Crystal record: CuCaP (P-62m)

CuCaP was built from LiCaP (P-62m; itself made from CaAgP by substitution) by replacing Li by Cu.

VASP relaxed the cell in r2SCAN, with PBE PAW potentials (P, Ca_sv, Cu), a 520 eV cutoff, Gaussian smearing of 0.02 eV. A copy was also relaxed with PBEsol (VASP) and the machine-learned potential PET-OMAD-S+D3(BJ).

Computing times, on virtual CPUs of a shared Intel Xeon server
Method | k-points | One run
r2SCAN (VASP) | 5×5×7 | not given
r2SCAN (GPAW) | 5×5×7 | 7.9 min on 6 CPUs
PBEsol (VASP) | 5×5×7 | not given
r2SCAN (Quantum ESPRESSO) | 5×5×7 | not given
PET-OMAD-S+D3(BJ) | n/a | under 1 s on 1 CPU
One run is the wall time to compute the 9-atom cell from scratch, at fixed geometry with those k-points, plus any analysis of its bands, orbitals and charges, which differs between methods.

The formation energy's elemental references include orthorhombic P.

{"space_group": "P-62m (No. 189)", "abc_angstrom": [6.658, 6.658, 4.092], "angles": [90, 90, 120], "sites": [["Cu", "3f", 0, 0.239, 0], ["P", "1b", 0, 0, 0.5], ["P", "2c", 0.3333, 0.6667, 0], ["Ca", "3g", 0, 0.5793, 0.5]]}

Band gap (eV): r2SCAN gives 0.04, PBEsol gives 0.00
Formation energy (eV/atom): r2SCAN gives −0.843, PBEsol gives −0.784, PET-OMAD-S+D3(BJ) gives −0.857
Volume per atom (Å³): r2SCAN gives 17.45, PBEsol gives 16.84, PET-OMAD-S+D3(BJ) gives 15.92
Bulk modulus (GPa): PBEsol gives 85, PET-OMAD-S+D3(BJ) gives 97
Shear modulus (GPa): PBEsol gives 48, PET-OMAD-S+D3(BJ) gives 66
Debye temperature from elasticity (K): PBEsol gives 424, PET-OMAD-S+D3(BJ) gives 493
Highest TO phonon at Γ (cm⁻¹): PBEsol gives 324, PET-OMAD-S+D3(BJ) gives 358

The r2SCAN gap is so narrow that the bands may be crossed or inverted.

A sample of this composition has been made, with a cell that fits P63/mmc (Quinn et al., 2023).

At 0 K, PBEsol finds no imaginary vibration at the zone centre.